Relaxed structures: In2TeS

In In2TeS at 4 GPa, every In atom was replaced by Ga, Hg or Pb. Each began in the structure of In2TeS, and the atoms and the lattice relaxed at 4 GPa within its symmetry.

Ga2TeS (Fmmm), at 4 GPa, relaxed in PBEsol (VASP):
{"group": "Fmmm", "cell": {"a": 6.304, "b": 10.308, "c": 10.508}, "sites": [["Ga", "8f", 0.25, 0.25, 0.25], ["Ga", "8g", 0.2283, 0, 0], ["S", "8h", 0, 0.1745, 0], ["Te", "8i", 0, 0, 0.3127]]}

Hg2TeS (Fmmm), at 4 GPa, relaxed in PBEsol (VASP):
{"group": "Fmmm", "cell": {"a": 7.279, "b": 8.822, "c": 11.453}, "sites": [["Hg", "8f", 0.25, 0.25, 0.25], ["Hg", "8g", 0.2333, 0, 0], ["S", "8h", 0, 0.209, 0], ["Te", "8i", 0, 0, 0.313]]}

Pb2TeS (Fmmm), at 4 GPa, relaxed in PBEsol (VASP):
{"group": "Fmmm", "cell": {"a": 7.494, "b": 10.111, "c": 10.796}, "sites": [["Pb", "8f", 0.25, 0.25, 0.25], ["Pb", "8g", 0.2198, 0, 0], ["S", "8i", 0, 0, 0.2233], ["Te", "8h", 0, 0.2181, 0.5]]}
